Relaxed structures: HfO2

Shear strain was applied to HfO2 between [100] and [010]. The strain is the decrease of the right angle between them, in hundredths of a radian. Only the atoms relaxed in the strained cells.

HfO2 (Pca21), +1.2% shear strain between [100] and [010], relaxed in r2SCAN (our DFT code):
{"group": "P2_1", "cell": {"a": 5.031, "b": 5.06, "c": 5.247, "beta": 90.69}, "sites": [["Hf", "2a", 0.232, 0.4991, 0.9675], ["Hf", "2a", 0.234, 0.0001, 0.5325], ["O", "2a", 0.0387, 0.2502, 0.2323], ["O", "2a", 0.039, 0.7493, 0.2681], ["O", "2a", 0.4298, 0.6387, 0.6331], ["O", "2a", 0.4302, 0.1401, 0.8672]]}

HfO2 (Pca21), +1.2% shear strain between [100] and [010], relaxed in PBEsol (our DFT code):
{"group": "P2_1", "cell": {"a": 5.017, "b": 5.042, "c": 5.228, "beta": 90.69}, "sites": [["Hf", "2a", 0.2314, 0.5004, 0.9672], ["Hf", "2a", 0.2335, 0.0013, 0.5329], ["O", "2a", 0.0401, 0.2498, 0.2341], ["O", "2a", 0.0404, 0.7488, 0.2663], ["O", "2a", 0.4282, 0.6378, 0.6323], ["O", "2a", 0.4286, 0.1394, 0.8682]]}

HfO2 (Pca21), +1.2% shear strain between [100] and [010], relaxed in BEEF-vdW (VASP):
{"group": "P2_1", "cell": {"a": 5.055, "b": 5.09, "c": 5.288, "beta": 90.69}, "sites": [["Hf", "2a", 0.2329, 0.4974, 0.9676], ["Hf", "2a", 0.2351, 0.9987, 0.5322], ["O", "2a", 0.0366, 0.2496, 0.228], ["O", "2a", 0.0367, 0.7489, 0.2725], ["O", "2a", 0.4327, 0.6407, 0.6345], ["O", "2a", 0.4332, 0.142, 0.8656]]}

HfO2 (Pca21), +2.4% shear strain between [100] and [010], relaxed in r2SCAN (our DFT code):
{"group": "P2_1", "cell": {"a": 5.031, "b": 5.06, "c": 5.247, "beta": 91.38}, "sites": [["Hf", "2a", 0.231, 0.4984, 0.9677], ["Hf", "2a", 0.2351, 0.0005, 0.5323], ["O", "2a", 0.0384, 0.2504, 0.2324], ["O", "2a", 0.039, 0.7486, 0.2685], ["O", "2a", 0.4299, 0.6383, 0.6334], ["O", "2a", 0.4307, 0.1412, 0.8672]]}

HfO2 (Pca21), +2.4% shear strain between [100] and [010], relaxed in PBEsol (our DFT code):
{"group": "P2_1", "cell": {"a": 5.018, "b": 5.042, "c": 5.229, "beta": 91.38}, "sites": [["Hf", "2a", 0.2305, 0.4998, 0.9673], ["Hf", "2a", 0.2346, 0.0016, 0.5327], ["O", "2a", 0.0397, 0.2503, 0.2343], ["O", "2a", 0.0405, 0.7481, 0.2667], ["O", "2a", 0.4283, 0.6373, 0.6326], ["O", "2a", 0.429, 0.1404, 0.8683]]}

HfO2 (Pca21), +2.4% shear strain between [100] and [010], relaxed in BEEF-vdW (VASP):
{"group": "P2_1", "cell": {"a": 5.056, "b": 5.09, "c": 5.288, "beta": 91.38}, "sites": [["Hf", "2a", 0.232, 0.4966, 0.9677], ["Hf", "2a", 0.2362, 0.9992, 0.5319], ["O", "2a", 0.0364, 0.2498, 0.228], ["O", "2a", 0.0365, 0.7483, 0.273], ["O", "2a", 0.4327, 0.6404, 0.6347], ["O", "2a", 0.4338, 0.1431, 0.8655]]}

HfO2 (Pca21), +3.6% shear strain between [100] and [010], relaxed in r2SCAN (our DFT code) (doubtful: two programs disagree under PBEsol):
{"group": "P2_1", "cell": {"a": 5.031, "b": 5.06, "c": 5.247, "beta": 92.06}, "sites": [["Hf", "2a", 0.2301, 0.4976, 0.968], ["Hf", "2a", 0.2363, 0.0007, 0.5321], ["O", "2a", 0.0379, 0.2506, 0.2323], ["O", "2a", 0.0389, 0.7479, 0.269], ["O", "2a", 0.4302, 0.6381, 0.6337], ["O", "2a", 0.4314, 0.1424, 0.8671]]}

HfO2 (Pca21), +3.6% shear strain between [100] and [010], relaxed in PBEsol (our DFT code) (doubtful: two programs disagree under PBEsol):
{"group": "P2_1", "cell": {"a": 5.018, "b": 5.042, "c": 5.229, "beta": 92.06}, "sites": [["Hf", "2a", 0.2295, 0.499, 0.9677], ["Hf", "2a", 0.2357, 0.0018, 0.5325], ["O", "2a", 0.0392, 0.2505, 0.2343], ["O", "2a", 0.0405, 0.7473, 0.2672], ["O", "2a", 0.4286, 0.637, 0.633], ["O", "2a", 0.4295, 0.1417, 0.8683]]}

HfO2 (Pca21), +3.6% shear strain between [100] and [010], relaxed in BEEF-vdW (VASP):
{"group": "P2_1", "cell": {"a": 5.056, "b": 5.09, "c": 5.288, "beta": 92.06}, "sites": [["Hf", "2a", 0.231, 0.4955, 0.968], ["Hf", "2a", 0.2374, 0.9996, 0.5316], ["O", "2a", 0.036, 0.2498, 0.2277], ["O", "2a", 0.0362, 0.7476, 0.2737], ["O", "2a", 0.4331, 0.6405, 0.635], ["O", "2a", 0.4346, 0.1444, 0.8654]]}

HfO2 (Pca21), +3.6% shear strain between [100] and [010], relaxed in LDA (Quantum ESPRESSO):
{"group": "P2_1", "cell": {"a": 4.98, "b": 4.998, "c": 5.18, "beta": 92.06}, "sites": [["Hf", "2a", 0.2292, 0.4993, 0.9676], ["Hf", "2a", 0.235, 0.0017, 0.533], ["O", "2a", 0.0399, 0.2511, 0.2368], ["O", "2a", 0.0417, 0.7477, 0.2646], ["O", "2a", 0.4275, 0.6362, 0.633], ["O", "2a", 0.4283, 0.1414, 0.8687]]}
